Relaxed structures: InGaN2

In InGaN2, a fraction x of the Ga atoms was replaced by Al. Every composition used one cell of 12 atoms with 3 of these sites, and the atoms and the lattice relaxed.

In3AlGa2N6 (P31m), relaxed in PBE (VASP):
{"group": "P31m", "cell": {"a": 5.85, "c": 5.54}, "sites": [["Al", "1a", 0, 0, 0.4975], ["Ga", "2b", "1/3", "2/3", 0.4976], ["In", "3c", 0, 0.3305, 0.9994], ["N", "1a", 0, 0, 0.1587], ["N", "2b", "1/3", "2/3", 0.1466], ["N", "3c", 0, 0.3234, 0.6025]]}

In3Al2GaN6 (P31m), relaxed in PBE (VASP):
{"group": "P31m", "cell": {"a": 5.815, "c": 5.519}, "sites": [["Al", "2b", "1/3", "2/3", 0.4979], ["Ga", "1a", 0, 0, 0.4972], ["In", "3c", 0, 0.3364, 0.9987], ["N", "1a", 0, 0, 0.1452], ["N", "2b", "1/3", "2/3", 0.1579], ["N", "3c", 0, 0.3439, 0.6]]}
